Computed properties of Au5AgZn4 (P4/mmm)

The starting structure is a calculated one from the Alexandria database (agm003643289).

r2SCAN: meta-GGA DFT (our DFT code), gave the structure
PBEsol: plane-wave DFT (our DFT code), relaxed for itself
PET-MAD-S 1.6: machine-learned potential, relaxed for itself

Computing times, on virtual CPUs of a shared AMD EPYC server
Method | k-points | One run
r2SCAN (our DFT code) | 10×10×2 | 59 s on 1 CPU
r2SCAN (VASP) | 10×10×2 | not given
PBEsol (our DFT code) | 10×10×2 | 41 s on 1 CPU
r2SCAN+SOC (our DFT code) | 10×10×2 | 76 s on 2 CPUs
HSE06 (our DFT code) | 10×10×2 | 40 s on 8 CPUs
PET-MAD-S 1.6 | n/a | under 1 s on 1 CPU
One run is the wall time to compute the 10-atom cell from scratch, at fixed geometry with those k-points, plus any analysis of its bands, orbitals and charges, which differs between methods.

The density of states is a broadened average over interpolated bands, and can be 20% or more from the value at the Fermi level itself.

data_Au5AgZn4
_symmetry_space_group_name_H-M 'P4/mmm'
_symmetry_Int_Tables_number 123
_cell_length_a 3.068
_cell_length_b 3.068
_cell_length_c 16.971
_cell_angle_alpha 90
_cell_angle_beta 90
_cell_angle_gamma 90
loop_
_atom_site_label
_atom_site_fract_x
_atom_site_fract_y
_atom_site_fract_z
Zn1 0 0 0.2078
Zn2 0 0 0.4028
Ag1 0 0 0
Au1 0.5 0.5 0.5
Au2 0.5 0.5 0.1141
Au3 0.5 0.5 0.3053

At 0 K, PET-MAD-S 1.6 finds a vibration that is very soft or unstable.

Property | r2SCAN | PBEsol | PET-MAD-S 1.6
Formation energy (eV/atom) | −0.195 | −0.194 | −0.189
Volume per atom (Å³) | 15.98 | 15.61 | 16.05
Bulk modulus (GPa) | n/a | n/a | 104
Density of states at E_F (states/eV per atom) | 0.24 | 0.25 | n/a
Highest phonon at Γ (cm⁻¹) | n/a | 170 | 164

It has no band gap in r2SCAN. It has none in HSE06 either.